Computed properties of Mg2Cd2ZnTe5 (Cm)

Mg2Cd2ZnTe5 was built from Mg2Cd2ZnS5 (Cm; itself made from CdS by substitution) by replacing S by Te.

VASP relaxed the cell in PBEsol, with PBE PAW potentials (Mg, Zn, Cd, Te), a 520 eV cutoff, Gaussian smearing of 0.02 eV. That geometry also served for the hybrid HSE06 (VASP). A copy was also relaxed with the machine-learned potential MACE-MPA-0.

Computing times, on virtual CPUs of a shared Intel Xeon server
Method | k-points | One run
PBEsol (VASP) | 6×4×3 | not given
r2SCAN (VASP) | 6×4×3 | not given
TASK (GPAW) | 6×4×3 | 12 min on 8 CPUs
B1WC (VASP) | 3×2×2 | not given
HSE06 (VASP) | 3×2×2 | not given
MACE-MPA-0 | n/a | under 1 s on 1 CPU
One run is the wall time to compute the 10-atom cell from scratch, at fixed geometry with those k-points, plus any analysis of its bands, orbitals and charges, which differs between methods.

Spin-orbit coupling is left out of the properties listed below, though the crystal holds Te.

The crystal is monoclinic (Cm). Its primitive cell in JSON:
{"lattice_angstrom": [[0.0, -4.51, 0.0], [7.481, 2.255, 0.0056], [2.0475, 2.255, 9.6595]], "species": ["Mg", "Mg", "Te", "Te", "Te", "Te", "Te", "Zn", "Cd", "Cd"], "fractional": [[0.8029, 0.3978, 0.2079], [0.1974, 0.5964, 0.7984], [0.2111, 0.8659, 0.5563], [0.5993, 0.0516, 0.147], [0.9914, 0.2497, 0.7332], [0.4024, 0.4423, 0.3625], [0.7958, 0.6393, 0.9523], [0.4007, 0.2018, 0.5996], [0.9957, 0.0014, 0.9899], [0.6034, 0.8039, 0.403]]}

At 0 K, MACE-MPA-0 finds no imaginary vibration in a supercell of 40 atoms.

Property | PBEsol | HSE06 | MACE-MPA-0
Band gap (eV) | 1.33 | 2.34 | n/a
Formation energy (eV/atom) | −0.551 | n/a | −0.648
Volume per atom (Å³) | 32.59 | n/a | 34.42
Bulk modulus (GPa) | n/a | n/a | 36

In PBEsol the gap is direct; the valence edge is mainly Te p; the conduction edge is mainly Te s and Cd s.